Relaxed structures: W4SeS7

Biaxial strain was applied to W4SeS7 in the (0001) plane. Positive strain is tensile. The atoms and the rest of the lattice relaxed, so that the only stress is the imposed one.

W4SeS7 (R3m), relaxed in PBE+D3(BJ):
{"group": "R3m", "cell": {"a": 6.343, "c": 18.294}, "sites": [["S", "3a", 0, 0, 0.2515], ["S", "9b", 0.0016, 0.5008, 0.2526], ["S", "9b", 0.1668, 0.3337, 0.4144], ["Se", "3a", 0, 0, 0.0723], ["W", "3a", 0, 0, 0.4998], ["W", "9b", 0.0024, 0.5012, 0.5003]]}

W4SeS7 (R3m), -1% biaxial strain in the (0001) plane, relaxed in PBE+D3(BJ):
{"group": "R3m", "cell": {"a": 6.28, "c": 18.39}, "sites": [["S", "3a", 0, 0, 0.2518], ["S", "9b", 0.0015, 0.5008, 0.2527], ["S", "9b", 0.1668, 0.3337, 0.4142], ["Se", "3a", 0, 0, 0.072], ["W", "3a", 0, 0, 0.4998], ["W", "9b", 0.0021, 0.501, 0.5003]]}

W4SeS7 (R3m), -0.5% biaxial strain in the (0001) plane, relaxed in PBE+D3(BJ):
{"group": "R3m", "cell": {"a": 6.312, "c": 18.342}, "sites": [["S", "3a", 0, 0, 0.2517], ["S", "9b", 0.0015, 0.5008, 0.2526], ["S", "9b", 0.1668, 0.3337, 0.4143], ["Se", "3a", 0, 0, 0.0721], ["W", "3a", 0, 0, 0.4998], ["W", "9b", 0.0022, 0.5011, 0.5003]]}

W4SeS7 (R3m), +0.5% biaxial strain in the (0001) plane, relaxed in PBE+D3(BJ):
{"group": "R3m", "cell": {"a": 6.375, "c": 18.247}, "sites": [["S", "3a", 0, 0, 0.2514], ["S", "9b", 0.0016, 0.5008, 0.2525], ["S", "9b", 0.1668, 0.3337, 0.4144], ["Se", "3a", 0, 0, 0.0724], ["W", "3a", 0, 0, 0.4998], ["W", "9b", 0.0025, 0.5013, 0.5003]]}

W4SeS7 (R3m), +1% biaxial strain in the (0001) plane, relaxed in PBE+D3(BJ):
{"group": "R3m", "cell": {"a": 6.407, "c": 18.201}, "sites": [["S", "3a", 0, 0, 0.2513], ["S", "9b", 0.0016, 0.5008, 0.2524], ["S", "9b", 0.1668, 0.3337, 0.4145], ["Se", "3a", 0, 0, 0.0725], ["W", "3a", 0, 0, 0.4998], ["W", "9b", 0.0027, 0.5013, 0.5003]]}

W4SeS7 (R3m), +1% biaxial strain in the (0001) plane, other dimensions held, relaxed in PBE+D3(BJ):
{"group": "R3m", "cell": {"a": 6.407, "c": 18.294}, "sites": [["S", "3a", 0, 0, 0.2508], ["S", "9b", 0.0015, 0.5008, 0.252], ["S", "9b", 0.1668, 0.3336, 0.4149], ["Se", "3a", 0, 0, 0.0729], ["W", "3a", 0, 0, 0.4998], ["W", "9b", 0.0027, 0.5013, 0.5003]]}
